MgHg2Be2Te5 (I-4m2)

This crystal was built from MgHg2Zn2Se5 (I-4m2; itself made from MgHg4Te5 by substitution) by replacing Zn by Be, then replacing Se by Te.

HSE06: hybrid DFT (VASP), gave the structure
r2SCAN: meta-GGA DFT (VASP), relaxed for itself
PET-OMat-S: machine-learned potential, relaxed for itself
revTPSS: meta-GGA DFT (VASP), at the HSE06 geometry

Computing times, on virtual CPUs of a shared Intel Xeon server
Method | k-points | One run
HSE06 (VASP) | 4×4×4 | 6.2 min on 16 CPUs
r2SCAN (VASP) | 6×6×6 | 3.7 min on 2 CPUs
revTPSS (VASP) | 6×6×6 | 28 min on 1 CPU
B3LYP (VASP) | 3×3×3 | 1.7 min on 6 CPUs
PET-OMat-S | n/a | under 1 s on 1 CPU
One run is the wall time to compute the 10-atom cell from scratch, at fixed geometry with those k-points, plus any analysis of its bands, orbitals and charges, which differs between methods. Semilocal runs correct the energies, forces and stresses of HSE06 (VASP) for a coarse k-mesh, and a single run's time leaves them out.

Spin-orbit coupling is left out of the properties listed below, though the crystal holds Hg and Te. The HSE06 k-mesh is coarse, which can put its gap about 0.05 eV off.

Property | HSE06 | r2SCAN | PET-OMat-S | revTPSS
Band gap (eV) | 1.60 | 1.21 | n/a | 1.00
Formation energy (eV/atom) | −0.449 | −0.412 | −0.329 | n/a
Volume per atom (Å³) | 29.39 | 29.63 | 30.19 | n/a
Bulk modulus (GPa) | n/a | n/a | 41 | n/a
Harmonic-mean electron mass (m_e) | n/a | 0.121 | n/a | 0.108
Harmonic-mean hole mass (m_e) | n/a | 0.25 | n/a | 0.23

In HSE06 the gap is direct; the valence edge is mainly Te p; the conduction edge is mainly Te s and Hg s. MN12-L in the program VASP has no result, as it failed a test of convergence.

At 0 K, PBEsol in the program VASP finds no imaginary vibration at the zone centre.

The crystal is tetragonal, I-4m2 (No. 119), with a = 4.311 Å, c = 31.635 Å. Its sites are Mg 2b (0, 0, 1/2); Be 4e (0, 0, 0.2918); Te 2c (0, 1/2, 1/4), 4f (1/2, 0, 0.1679), 4f (0, 1/2, 0.0543); Hg 4e (0, 0, 0.1110). Mg has 4 Te at 2.76 Å; Be has 4 Te at 2.50 to 2.53 Å; Hg has 4 Te at 2.80 to 2.81 Å.